Cubic LuFeZn4 from first principles

LuFeZn4 was derived from YRuZn4 (F-43m) by replacing Y by Lu, then replacing Ru by Fe.

Method
The geometry is from r2SCAN (our DFT code, 500 eV cutoff) under symmetry constraints. Values from the hybrid HSE06 (our DFT code), PBEsol (our DFT code) and the machine-learned potential PET-OMat-S follow a separate relaxation.

Computing times, on virtual CPUs of a shared AMD EPYC server
Method | k-points | One run
r2SCAN (our DFT code) | 9×9×9 | 46 s on 1 CPU
r2SCAN (VASP) | 9×9×9 | not given
PBEsol (our DFT code) | 9×9×9 | 43 s on 1 CPU
revTPSS (VASP) | 9×9×9 | not given
rMS-RPBEl (VASP) | 9×9×9 | not given
HISS (our DFT code) | 7×7×7 | 36 s on 8 CPUs
HSE06 (our DFT code) | 7×7×7 | 53 s on 8 CPUs
PET-OMat-S | n/a | under 1 s on 1 CPU
PBEsol+DMFT (w2dynamics) | 14×14×14 | not given
One run is the wall time to compute the 6-atom cell from scratch, at fixed geometry with those k-points, plus any analysis of its bands, orbitals and charges, which differs between methods. DMFT's k-points and times are for primitive cells, which can have fewer atoms, and one run covers its bands and all the iterations of its loop.

r2SCAN tends to overstate a metal's moments. HSE06 tends to make a metal's bands too wide and its moments too large, so a GGA is often nearer to measurement. The density of states is a broadened average over interpolated bands, and can be 20% or more from the value at the Fermi level itself. Bulk LuFeZn4 was computed with parallel spins. At its relaxed geometry under PBEsol, the lower of two antiparallel starts ends about 50 meV per magnetic atom higher, and no other order was tried. That test may not hold for r2SCAN, which finds much larger moments. A review of the runs doubts the density of states and spin moment per atom from HISS (our DFT code) and HSE06 (our DFT code), as the run may have ended in a false, metastable or unconverged electronic or spin state.

Structure
The crystal is cubic (F-43m). Its primitive cell in extended XYZ format, in Å:
6
Lattice="0 3.5688 3.5688 3.5688 0 3.5688 3.5688 3.5688 0" pbc="T T T"
Zn 4.453 2.685 4.453
Zn 4.453 4.453 2.685
Zn 2.685 2.685 2.685
Zn 2.685 4.453 4.453
Lu 0 0 0
Fe 5.353 5.353 5.353

Properties
Property | r2SCAN | HSE06 | PBEsol | PET-OMat-S
Formation energy (eV/atom) | −0.130 | −0.080 | −0.135 | −0.136
Spin moment per atom (μB) | 0.19 | 0.25 | 0.16 | n/a
Volume per atom (Å³) | 15.15 | 16.17 | 14.58 | 15.48
Bulk modulus (GPa) | n/a | n/a | 113 | 90
Density of states at E_F (states/eV per atom) | 0.39 | 0.42 | 0.58 | n/a
Shear modulus (GPa) | n/a | n/a | 64 | 49

It has no band gap in r2SCAN. It has none in HISS or HSE06 either. Dynamical mean-field theory (PBEsol+DMFT in w2dynamics; U = 6.6 eV and J = 0.82 eV on Fe d; no 4f states) describes the paramagnet at 600 K. Such results depend on U and J. The paramagnet is a metal whose quasiparticles are damped, so its mass enhancement is rough. It has a mass enhancement of 2.5 and unscreened d moments of up to 1.4 μB.

Stability
At 0 K, PBEsol finds no imaginary vibration at the zone centre, though the hybrid HISS in our DFT code finds it unstable, with imaginary vibration at the zone centre (down to 43i cm⁻¹).